Hexagonal HfMo3N4 from first principles

HfMo3N4 was built from HfZr3N4 (P-6m2; itself made from ZrN by substitution) by replacing Zr by Mo.

PBEsol: plane-wave DFT (our DFT code), gave the structure
PET-MAD-S 1.6: machine-learned potential, relaxed for itself

Computing times, on virtual CPUs of a shared Intel Xeon (Granite Rapids) server
Method | k-points | One run
PBEsol (our DFT code) | 13×13×3 | 55 s on 1 CPU
r2SCAN (our DFT code) | 13×13×3 | 33 s on 1 CPU
PET-MAD-S 1.6 | n/a | under 1 s on 1 CPU
One run is the wall time to compute the 8-atom cell from scratch, at fixed geometry with those k-points, plus any analysis of its bands, orbitals and charges, which differs between methods.

The resistivity is only the part that phonons cause in a perfect, ordered crystal, by the Boltzmann equation with harmonic phonons and no thermal expansion. In tests, half of 39 compounds measured 1.2 to 2 times PBEsol's, in part from their defects. A third measured more, carbides often several times as much, and a few somewhat less. Spin-orbit coupling is left out, and can matter with Hf: in tests with Ta, W, Re, Ir and Pt, leaving it out put the resistivity 4 to 36% low. With a mean free path under about 3 nm a real metal's resistivity begins to saturate. That is left out, and may be why PBEsol puts titanium's and vanadium's about 25% high. The mean over directions is the inverse of the mean conductivity, and is near a polycrystal's value.

The crystal is hexagonal (P-6m2). Its primitive cell in extended XYZ format, in Å:
8
Lattice="2.9329 0 0 -1.4664 2.54 0 0 0 10.9673" pbc="T T T"
N 0 0 7
N 0 0 9.634
N 0 0 1.333
N 0 0 3.967
Mo 0 1.693 8.241
Mo 1.466 0.847 0
Mo 0 1.693 2.726
Hf 1.466 0.847 5.484

Property | PBEsol | PET-MAD-S 1.6
Formation energy (eV/atom) | −0.668 | −0.673
Volume per atom (Å³) | 10.21 | 10.34
Resistivity from phonons at 300 K (mean over directions), in μΩ cm | 64.0 | n/a
Bulk modulus (GPa) | 336 | 268

It has no band gap in PBEsol, and the states at the Fermi level are mainly Mo d. LDA in the program VASP disagrees on the formation energy, giving −0.947 eV/atom. Local-orbital PBEsol in the program SIESTA disagrees on the formation energy, giving −0.902 eV/atom.

At 0 K, PBEsol finds no imaginary vibration in a supercell of 144 atoms.